Relaxed structures: AuBi2As

The outermost plane of Au on both faces of a (11-20) film of AuBi2As was replaced by Ni, Cu or Ag. The film has 20 atoms in its cell. They relaxed, at the in-plane lattice that an earlier step gave it.

A (11-20) film of AuBi2As, about 10 Å thick (on the ordered crystal's own axes), relaxed in PBEsol:
20
Lattice="7.3317 0.0002 0 -2.3088 6.7415 0 0 0 21.2282" pbc="T T F"
As 3.666 0 6.449
Bi 1.232 1.809 6.63
Au -1.154 3.371 6.583
Bi 3.791 4.933 6.63
Au 0 0 8.407
Bi 4.873 1.571 8.435
Bi 0.149 5.17 8.435
As 2.511 3.371 8.55
As 3.666 0 10.614
Bi 1.039 1.478 10.614
Au -1.154 3.371 10.614
Bi 3.984 5.264 10.614
As 2.511 3.371 12.678
Au 0 0 12.821
Bi 4.873 1.571 12.793
Bi 0.149 5.17 12.793
Bi 1.232 1.809 14.598
Au -1.154 3.371 14.645
Bi 3.791 4.933 14.598
As 3.666 0 14.78

A (11-20) film of AuBi2As, about 10 Å thick (on the ordered crystal's own axes), with Ni for the outermost Au, relaxed in PBEsol:
20
Lattice="7.3317 0.0002 0 -2.3088 6.7415 0 0 0 21.3294" pbc="T T F"
As 3.666 0 6.549
Bi 1.084 1.945 6.75
Bi 3.939 4.797 6.75
Ni -1.154 3.371 7.147
Au 0 0 8.474
Bi 4.861 1.623 8.494
Bi 0.162 5.119 8.494
As 2.511 3.371 8.673
As 3.666 0 10.665
Bi 1.053 1.512 10.665
Au -1.154 3.371 10.665
Bi 3.97 5.229 10.665
As 2.511 3.371 12.656
Bi 4.861 1.623 12.835
Bi 0.162 5.119 12.835
Au 0 0 12.856
Ni -1.154 3.371 14.183
Bi 1.084 1.945 14.579
Bi 3.939 4.797 14.579
As 3.666 0 14.781

A (11-20) film of AuBi2As, about 10 Å thick (on the ordered crystal's own axes), with Cu for the outermost Au, relaxed in PBEsol:
20
Lattice="7.3317 0.0002 0 -2.3088 6.7415 0 0 0 21.3294" pbc="T T F"
As 3.666 0 6.501
Bi 1.172 1.881 6.719
Bi 3.851 4.86 6.719
Cu -1.154 3.371 6.9
Au 0 0 8.459
Bi 4.867 1.583 8.472
Bi 0.156 5.159 8.472
As 2.511 3.371 8.644
As 3.666 0 10.665
Bi 1.029 1.483 10.665
Au -1.154 3.371 10.665
Bi 3.994 5.258 10.665
As 2.511 3.371 12.685
Au 0 0 12.87
Bi 4.867 1.583 12.857
Bi 0.156 5.159 12.857
Cu -1.154 3.371 14.429
Bi 1.172 1.881 14.61
Bi 3.851 4.86 14.61
As 3.666 0 14.829

A (11-20) film of AuBi2As, about 10 Å thick (on the ordered crystal's own axes), with Ag for the outermost Au, relaxed in PBEsol:
20
Lattice="7.3317 0.0002 0 -2.3088 6.7415 0 0 0 21.3294" pbc="T T F"
As 3.666 0 6.512
Ag -1.154 3.371 6.562
Bi 1.261 1.8 6.703
Bi 3.762 4.942 6.703
Au 0 0 8.465
Bi 4.883 1.585 8.496
Bi 0.14 5.157 8.496
As 2.511 3.371 8.623
As 3.666 0 10.665
Bi 1.039 1.482 10.665
Au -1.154 3.371 10.665
Bi 3.984 5.26 10.665
As 2.511 3.371 12.706
Bi 4.883 1.585 12.833
Bi 0.14 5.157 12.833
Au 0 0 12.864
Bi 1.261 1.8 14.626
Bi 3.762 4.942 14.626
As 3.666 0 14.817
Ag -1.154 3.371 14.767
